AgCu2PbSe4 (I-42m)

This crystal was modelled from AgCu2SnSe4 (I-42m) by replacing Sn by Pb.

How was it computed?
We optimised the atoms and lattice with plane-wave r2SCAN in VASP, keeping the symmetry. For comparison we relaxed it with PBEsol (VASP) and the machine-learned potential SevenNet-l3i5.

Computing times, on virtual CPUs of a shared AMD EPYC server
Method | k-points | One run
r2SCAN (VASP) | 9×9×9 | not given
r2SCAN (GPAW) | 9×9×9 | 9.8 min on 8 CPUs
PBEsol (VASP) | 9×9×9 | not given
SCAN+rVV10 (VASP) | 9×9×9 | not given
SevenNet-l3i5 | n/a | under 1 s on 1 CPU
One run is the wall time to compute the 8-atom cell from scratch, at fixed geometry with those k-points, plus any analysis of its bands, orbitals and charges, which differs between methods.

The density of states is a broadened average over interpolated bands, and can be 20% or more from the value at the Fermi level itself.

What does the calculation predict?
Formation energy (eV/atom): r2SCAN gives −0.241, PBEsol gives −0.146, SevenNet-l3i5 gives −0.160
Volume per atom (Å³): r2SCAN gives 24.60, PBEsol gives 23.99, SevenNet-l3i5 gives 25.34
Bulk modulus (GPa): SevenNet-l3i5 gives 52
Density of states at E_F (states/eV per atom): r2SCAN gives 0.53, PBEsol gives 0.50

It has no band gap in r2SCAN, and the states at the Fermi level are mainly Se p and Cu d.

What is known of its stability?
At 0 K, SevenNet-l3i5 finds no imaginary vibration in a supercell of 64 atoms.

Where are the atoms?
The crystal is tetragonal (I-42m). Its primitive cell in POSCAR format:
AgCu2PbSe4
1.0
-2.8964 2.8964 5.8654
2.8964 -2.8964 5.8654
2.8964 2.8964 -5.8654
Cu Se Ag Pb
2 4 1 1
Direct
0.25 0.75 0.5
0.75 0.25 0.5
0.0972 0.6146 0
0.3854 0.3854 0.4825
0.6146 0.0972 0
0.9028 0.9028 0.5175
0 0 0
0.5 0.5 0